Relaxed structures: TiHfCN

One point defect at a time was put into strained TiHfCN: N vacancy; C-on-N antisite. The perfect cell has 32 atoms. Its lattice was held, and the atoms relaxed.

TiHfCN (P4/mmm), under +0.5% of biaxial strain in the (001) plane (on the ordered crystal's own axes), relaxed in PBE (VASP):
{"group": "P4/mmm", "cell": {"a": 3.153, "c": 4.49}, "sites": [["C", "1b", 0, 0, 0.5], ["Hf", "1a", 0, 0, 0], ["N", "1c", 0.5, 0.5, 0], ["Ti", "1d", 0.5, 0.5, 0.5]]}

A neutral N vacancy in TiHfCN (P4/mmm), under +0.5% of biaxial strain in the (001) plane (on the ordered crystal's own axes), 32-atom cell, relaxed in PBE (VASP):
{"group": "I4/mmm", "cell": {"a": 8.919, "c": 8.98}, "sites": [["C", "16n", 0, 0.2488, 0.2494], ["Hf", "8i", 0, 0.256, 0], ["Hf", "8j", 0, 0.2505, 0.5], ["N", "2b", 0, 0, 0.5], ["N", "4c", 0, 0.5, 0], ["N", "8h", 0.2493, 0.2493, 0], ["Ti", "4d", 0, 0.5, 0.25], ["Ti", "4e", 0, 0, 0.2628], ["Ti", "8f", 0.25, 0.25, 0.25]]}

A neutral C-on-N antisite in TiHfCN (P4/mmm), under +0.5% of biaxial strain in the (001) plane (on the ordered crystal's own axes), 32-atom cell, relaxed in PBE (VASP):
{"group": "I4/mmm", "cell": {"a": 8.919, "c": 8.98}, "sites": [["C", "2a", 0, 0, 0], ["C", "16n", 0, 0.2508, 0.2504], ["Hf", "8i", 0, 0.2505, 0], ["Hf", "8j", 0, 0.249, 0.5], ["N", "2b", 0, 0, 0.5], ["N", "4c", 0, 0.5, 0], ["N", "8h", 0.249, 0.249, 0.5], ["Ti", "4d", 0, 0.5, 0.25], ["Ti", "4e", 0, 0, 0.2438], ["Ti", "8f", 0.25, 0.25, 0.25]]}
